Relaxed structures: Mg3HfAu4

In Mg3HfAu4, one Mg atom in 12 (site 1 of 2) was replaced by Li, Ag or Cd. All runs used one cell of 32 atoms, in which the atoms and the lattice relaxed.

Mg3HfAu4 (P4/mmm), relaxed in r2SCAN:
{"group": "P4/mmm", "cell": {"a": 3.244, "c": 13.669}, "sites": [["Au", "2h", 0.5, 0.5, 0.12], ["Au", "2h", 0.5, 0.5, 0.369], ["Hf", "1b", 0, 0, 0.5], ["Mg", "1a", 0, 0, 0], ["Mg", "2g", 0, 0, 0.2419]]}

Mg3HfAu4 (P4/mmm), relaxed in PBEsol:
{"group": "P4/mmm", "cell": {"a": 3.218, "c": 13.67}, "sites": [["Au", "2h", 0.5, 0.5, 0.1202], ["Au", "2h", 0.5, 0.5, 0.3689], ["Hf", "1b", 0, 0, 0.5], ["Mg", "1a", 0, 0, 0], ["Mg", "2g", 0, 0, 0.2425]]}

Mg3HfAu4 (P4/mmm), relaxed in r2SCAN+rVV10:
{"group": "P4/mmm", "cell": {"a": 3.227, "c": 13.622}, "sites": [["Au", "2h", 0.5, 0.5, 0.12], ["Au", "2h", 0.5, 0.5, 0.3683], ["Hf", "1b", 0, 0, 0.5], ["Mg", "1a", 0, 0, 0], ["Mg", "2g", 0, 0, 0.2418]]}

Mg3HfAu4 (P4/mmm), relaxed in HSE06:
{"group": "P4/mmm", "cell": {"a": 3.26, "c": 13.689}, "sites": [["Au", "2h", 0.5, 0.5, 0.1201], ["Au", "2h", 0.5, 0.5, 0.3694], ["Hf", "1b", 0, 0, 0.5], ["Mg", "1a", 0, 0, 0], ["Mg", "2g", 0, 0, 0.2426]]}

Li substituting for Mg (site 1 of 2) in Mg3HfAu4 (P4/mmm), 1 in 12, relaxed in r2SCAN:
{"group": "I4/mmm", "cell": {"a": 6.462, "c": 27.33}, "sites": [["Au", "16m", 0.2454, 0.2454, 0.0589], ["Au", "16m", 0.2487, 0.2487, 0.316], ["Hf", "4d", 0, 0.5, 0.25], ["Hf", "4e", 0, 0, 0.2496], ["Li", "2a", 0, 0, 0], ["Mg", "2b", 0, 0, 0.5], ["Mg", "4c", 0, 0.5, 0], ["Mg", "4e", 0, 0, 0.1208], ["Mg", "4e", 0, 0, 0.3813], ["Mg", "8g", 0, 0.5, 0.1201]]}

Li substituting for Mg (site 1 of 2) in Mg3HfAu4 (P4/mmm), 1 in 12, relaxed in PBEsol:
{"group": "I4/mmm", "cell": {"a": 6.4, "c": 27.394}, "sites": [["Au", "16m", 0.2445, 0.2445, 0.0589], ["Au", "16m", 0.2483, 0.2483, 0.316], ["Hf", "4d", 0, 0.5, 0.25], ["Hf", "4e", 0, 0, 0.2495], ["Li", "2a", 0, 0, 0], ["Mg", "2b", 0, 0, 0.5], ["Mg", "4c", 0, 0.5, 0], ["Mg", "4e", 0, 0, 0.1214], ["Mg", "4e", 0, 0, 0.3813], ["Mg", "8g", 0, 0.5, 0.1204]]}

Li substituting for Mg (site 1 of 2) in Mg3HfAu4 (P4/mmm), 1 in 12, relaxed in r2SCAN+rVV10:
{"group": "I4/mmm", "cell": {"a": 6.425, "c": 27.241}, "sites": [["Au", "16m", 0.245, 0.245, 0.0588], ["Au", "16m", 0.2485, 0.2485, 0.3164], ["Hf", "4d", 0, 0.5, 0.25], ["Hf", "4e", 0, 0, 0.2496], ["Li", "2a", 0, 0, 0], ["Mg", "2b", 0, 0, 0.5], ["Mg", "4c", 0, 0.5, 0], ["Mg", "4e", 0, 0, 0.1209], ["Mg", "4e", 0, 0, 0.3815], ["Mg", "8g", 0, 0.5, 0.1201]]}

Li substituting for Mg (site 1 of 2) in Mg3HfAu4 (P4/mmm), 1 in 12, relaxed in HSE06:
{"group": "I4/mmm", "cell": {"a": 6.492, "c": 27.391}, "sites": [["Au", "16m", 0.2453, 0.2453, 0.0589], ["Au", "16m", 0.2488, 0.2488, 0.3157], ["Hf", "4d", 0, 0.5, 0.25], ["Hf", "4e", 0, 0, 0.2497], ["Li", "2a", 0, 0, 0], ["Mg", "2b", 0, 0, 0.5], ["Mg", "4c", 0, 0.5, 0], ["Mg", "4e", 0, 0, 0.1211], ["Mg", "4e", 0, 0, 0.3808], ["Mg", "8g", 0, 0.5, 0.1204]]}

Ag substituting for Mg (site 1 of 2) in Mg3HfAu4 (P4/mmm), 1 in 12, relaxed in r2SCAN:
{"group": "I4/mmm", "cell": {"a": 6.467, "c": 27.494}, "sites": [["Ag", "2a", 0, 0, 0], ["Au", "16m", 0.2461, 0.2461, 0.4389], ["Au", "16m", 0.2482, 0.2482, 0.1844], ["Hf", "4d", 0, 0.5, 0.25], ["Hf", "4e", 0, 0, 0.2506], ["Mg", "2b", 0, 0, 0.5], ["Mg", "4c", 0, 0.5, 0], ["Mg", "4e", 0, 0, 0.1195], ["Mg", "4e", 0, 0, 0.3785], ["Mg", "8g", 0, 0.5, 0.1212]]}

Ag substituting for Mg (site 1 of 2) in Mg3HfAu4 (P4/mmm), 1 in 12, relaxed in PBEsol:
{"group": "I4/mmm", "cell": {"a": 6.398, "c": 27.589}, "sites": [["Ag", "2a", 0, 0, 0], ["Au", "16m", 0.247, 0.247, 0.4389], ["Au", "16m", 0.2484, 0.2484, 0.1843], ["Hf", "4d", 0, 0.5, 0.25], ["Hf", "4e", 0, 0, 0.2506], ["Mg", "2b", 0, 0, 0.5], ["Mg", "4c", 0, 0.5, 0], ["Mg", "4e", 0, 0, 0.1199], ["Mg", "4e", 0, 0, 0.3785], ["Mg", "8g", 0, 0.5, 0.1215]]}

Ag substituting for Mg (site 1 of 2) in Mg3HfAu4 (P4/mmm), 1 in 12, relaxed in r2SCAN+rVV10:
{"group": "I4/mmm", "cell": {"a": 6.426, "c": 27.433}, "sites": [["Ag", "2a", 0, 0, 0], ["Au", "16m", 0.2464, 0.2464, 0.4389], ["Au", "16m", 0.2483, 0.2483, 0.1841], ["Hf", "4d", 0, 0.5, 0.25], ["Hf", "4e", 0, 0, 0.2506], ["Mg", "2b", 0, 0, 0.5], ["Mg", "4c", 0, 0.5, 0], ["Mg", "4e", 0, 0, 0.1196], ["Mg", "4e", 0, 0, 0.3786], ["Mg", "8g", 0, 0.5, 0.1212]]}

Ag substituting for Mg (site 1 of 2) in Mg3HfAu4 (P4/mmm), 1 in 12, relaxed in HSE06:
{"group": "I4/mmm", "cell": {"a": 6.5, "c": 27.523}, "sites": [["Ag", "2a", 0, 0, 0], ["Au", "16m", 0.2456, 0.2456, 0.4389], ["Au", "16m", 0.2481, 0.2481, 0.1846], ["Hf", "4d", 0, 0.5, 0.25], ["Hf", "4e", 0, 0, 0.2505], ["Mg", "2b", 0, 0, 0.5], ["Mg", "4c", 0, 0.5, 0], ["Mg", "4e", 0, 0, 0.1195], ["Mg", "4e", 0, 0, 0.3782], ["Mg", "8g", 0, 0.5, 0.1215]]}

Cd substituting for Mg (site 1 of 2) in Mg3HfAu4 (P4/mmm), 1 in 12, relaxed in r2SCAN:
{"group": "I4/mmm", "cell": {"a": 6.497, "c": 27.403}, "sites": [["Au", "16m", 0.2448, 0.2448, 0.4385], ["Au", "16m", 0.2483, 0.2483, 0.1847], ["Cd", "2a", 0, 0, 0], ["Hf", "4d", 0, 0.5, 0.25], ["Hf", "4e", 0, 0, 0.2506], ["Mg", "2b", 0, 0, 0.5], ["Mg", "4c", 0, 0.5, 0], ["Mg", "4e", 0, 0, 0.1204], ["Mg", "4e", 0, 0, 0.3777], ["Mg", "8g", 0, 0.5, 0.1216]]}

Cd substituting for Mg (site 1 of 2) in Mg3HfAu4 (P4/mmm), 1 in 12, relaxed in PBEsol:
{"group": "I4/mmm", "cell": {"a": 6.432, "c": 27.477}, "sites": [["Au", "16m", 0.2452, 0.2452, 0.4385], ["Au", "16m", 0.2482, 0.2482, 0.1846], ["Cd", "2a", 0, 0, 0], ["Hf", "4d", 0, 0.5, 0.25], ["Hf", "4e", 0, 0, 0.2507], ["Mg", "2b", 0, 0, 0.5], ["Mg", "4c", 0, 0.5, 0], ["Mg", "4e", 0, 0, 0.1206], ["Mg", "4e", 0, 0, 0.3774], ["Mg", "8g", 0, 0.5, 0.1219]]}

Cd substituting for Mg (site 1 of 2) in Mg3HfAu4 (P4/mmm), 1 in 12, relaxed in r2SCAN+rVV10:
{"group": "I4/mmm", "cell": {"a": 6.462, "c": 27.3}, "sites": [["Au", "16m", 0.245, 0.245, 0.4386], ["Au", "16m", 0.2482, 0.2482, 0.1844], ["Cd", "2a", 0, 0, 0], ["Hf", "4d", 0, 0.5, 0.25], ["Hf", "4e", 0, 0, 0.2506], ["Mg", "2b", 0, 0, 0.5], ["Mg", "4c", 0, 0.5, 0], ["Mg", "4e", 0, 0, 0.1203], ["Mg", "4e", 0, 0, 0.3777], ["Mg", "8g", 0, 0.5, 0.1216]]}

Cd substituting for Mg (site 1 of 2) in Mg3HfAu4 (P4/mmm), 1 in 12, relaxed in HSE06:
{"group": "I4/mmm", "cell": {"a": 6.523, "c": 27.465}, "sites": [["Au", "16m", 0.2445, 0.2445, 0.4385], ["Au", "16m", 0.2482, 0.2482, 0.1849], ["Cd", "2a", 0, 0, 0], ["Hf", "4d", 0, 0.5, 0.25], ["Hf", "4e", 0, 0, 0.2505], ["Mg", "2b", 0, 0, 0.5], ["Mg", "4c", 0, 0.5, 0], ["Mg", "4e", 0, 0, 0.1207], ["Mg", "4e", 0, 0, 0.3773], ["Mg", "8g", 0, 0.5, 0.122]]}
